Crystal record: ZrGeSi2O8 (Cmm2)

ZrGeSi2O8 was modelled from SnGeSi2O8 (Cmm2; itself made from SiO2 by substitution) by replacing Sn by Zr.

Structure relaxed by PBEsol in the program VASP. Also run on that structure: the hybrid HSE06 (VASP). Relaxed separately: the machine-learned potential MACE-MPA-0.

Computing times, on virtual CPUs of a shared server
Method | k-points | One run
PBEsol (VASP) | 6×6×5 | 2.2 min on 1 CPU
HSE06 (VASP) | 4×4×3 | 7.8 min on 8 CPUs
MACE-MPA-0 | n/a | under 1 s on 1 CPU
One run is the wall time to compute the 12-atom cell from scratch, at fixed geometry with those k-points, plus any analysis of its bands, orbitals and charges, which differs between methods.

Property | Method and value
Band gap (eV) | PBEsol gives 2.41, HSE06 gives 4.34
Formation energy (eV/atom) | PBEsol gives −2.598, MACE-MPA-0 gives −2.582
Volume per atom (Å³) | PBEsol gives 9.44, MACE-MPA-0 gives 9.65
Bulk modulus (GPa) | MACE-MPA-0 gives 224
Harmonic-mean electron mass (m_e) | PBEsol gives 0.490
Harmonic-mean hole mass (m_e) | PBEsol gives 1.70

In PBEsol the gap is direct; the valence edge is mainly O p; the conduction edge is mainly Zr d and Ge s.

At 0 K, PBEsol finds a vibration that is very soft or unstable.

data_ZrGeSi2O8
_symmetry_space_group_name_H-M 'Cmm2'
_symmetry_Int_Tables_number 35
_cell_length_a 6.122
_cell_length_b 6.35
_cell_length_c 5.825
_cell_angle_alpha 90
_cell_angle_beta 90
_cell_angle_gamma 90
loop_
_atom_site_label
_atom_site_fract_x
_atom_site_fract_y
_atom_site_fract_z
O1 0.3054 0 0.968
O2 0 0.1765 0.2646
O3 0.2953 0 0.5294
O4 0 0.199 0.7387
Si1 0 0.5 0.7446
Si2 0 0 0.5129
Ge1 0 0 0.9875
Zr1 0 0.5 0.2535

Zr has 6 O at 2.04 to 2.06 Å; Si has 6 O at 1.76 to 1.91 Å; Ge has 6 O at 1.87 to 1.97 Å.